Relaxed structures: Ni2Ga2Al

In Ni2Ga2Al, every Ni atom was replaced by Cu, Pd or Pt. Each began in the structure of Ni2Ga2Al, and the atoms and the lattice relaxed within its symmetry.

Ni2Ga2Al (P-3m1), relaxed in LDA (VASP):
{"group": "P-3m1", "cell": {"a": 3.969, "c": 4.781}, "sites": [["Al", "1a", 0, 0, 0], ["Ga", "2d", "1/3", "2/3", 0.6427], ["Ni", "2d", "1/3", "2/3", 0.1423]]}

Ni2Ga2Al (P-3m1), relaxed in GAM (VASP):
{"group": "P-3m1", "cell": {"a": 4.046, "c": 4.951}, "sites": [["Al", "1a", 0, 0, 0], ["Ga", "2d", "1/3", "2/3", 0.6443], ["Ni", "2d", "1/3", "2/3", 0.141]]}

Cu2Ga2Al (P-3m1), relaxed in PBEsol (our DFT code):
{"group": "P-3m1", "cell": {"a": 4.136, "c": 4.958}, "sites": [["Al", "1a", 0, 0, 0], ["Cu", "2d", "1/3", "2/3", 0.1471], ["Ga", "2d", "1/3", "2/3", 0.6417]]}

Cu2Ga2Al (P-3m1), relaxed in LDA (VASP):
{"group": "P-3m1", "cell": {"a": 4.095, "c": 4.905}, "sites": [["Al", "1a", 0, 0, 0], ["Cu", "2d", "1/3", "2/3", 0.1485], ["Ga", "2d", "1/3", "2/3", 0.6423]]}

Cu2Ga2Al (P-3m1), relaxed in GAM (VASP):
{"group": "P-3m1", "cell": {"a": 4.187, "c": 5.142}, "sites": [["Al", "1a", 0, 0, 0], ["Cu", "2d", "1/3", "2/3", 0.1469], ["Ga", "2d", "1/3", "2/3", 0.6446]]}

Pd2Ga2Al (P-3m1), relaxed in LDA (VASP):
{"group": "P-3m1", "cell": {"a": 4.188, "c": 5.102}, "sites": [["Al", "1a", 0, 0, 0], ["Ga", "2d", "1/3", "2/3", 0.6395], ["Pd", "2d", "1/3", "2/3", 0.1499]]}

Pd2Ga2Al (P-3m1), relaxed in GAM (VASP):
{"group": "P-3m1", "cell": {"a": 4.291, "c": 5.292}, "sites": [["Al", "1a", 0, 0, 0], ["Ga", "2d", "1/3", "2/3", 0.6428], ["Pd", "2d", "1/3", "2/3", 0.1511]]}

Pt2Ga2Al (P-3m1), relaxed in LDA (VASP):
{"group": "P-3m1", "cell": {"a": 4.209, "c": 5.145}, "sites": [["Al", "1a", 0, 0, 0], ["Ga", "2d", "1/3", "2/3", 0.6433], ["Pt", "2d", "1/3", "2/3", 0.1594]]}

Pt2Ga2Al (P-3m1), relaxed in GAM (VASP):
{"group": "P-3m1", "cell": {"a": 4.29, "c": 5.279}, "sites": [["Al", "1a", 0, 0, 0], ["Ga", "2d", "1/3", "2/3", 0.6448], ["Pt", "2d", "1/3", "2/3", 0.1577]]}

Pt2Ga2Al (P-3m1), held on the lattice of Ni2Ga2Al, relaxed in r2SCAN (our DFT code):
{"group": "P-3m1", "cell": {"a": 4.015, "c": 4.836}, "sites": [["Al", "1a", 0, 0, 0], ["Ga", "2d", "1/3", "2/3", 0.6429], ["Pt", "2d", "1/3", "2/3", 0.1595]]}

Pt2Ga2Al (P-3m1), held on the lattice of Ni2Ga2Al, relaxed in PBEsol (our DFT code):
{"group": "P-3m1", "cell": {"a": 4.009, "c": 4.828}, "sites": [["Al", "1a", 0, 0, 0], ["Ga", "2d", "1/3", "2/3", 0.6423], ["Pt", "2d", "1/3", "2/3", 0.1584]]}

Pt2Ga2Al (P-3m1), held on the lattice of Ni2Ga2Al, relaxed in LDA (VASP):
{"group": "P-3m1", "cell": {"a": 3.969, "c": 4.782}, "sites": [["Al", "1a", 0, 0, 0], ["Ga", "2d", "1/3", "2/3", 0.6424], ["Pt", "2d", "1/3", "2/3", 0.159]]}

Pt2Ga2Al (P-3m1), held on the lattice of Ni2Ga2Al, relaxed in GAM (VASP):
{"group": "P-3m1", "cell": {"a": 4.046, "c": 4.951}, "sites": [["Al", "1a", 0, 0, 0], ["Ga", "2d", "1/3", "2/3", 0.6422], ["Pt", "2d", "1/3", "2/3", 0.1579]]}
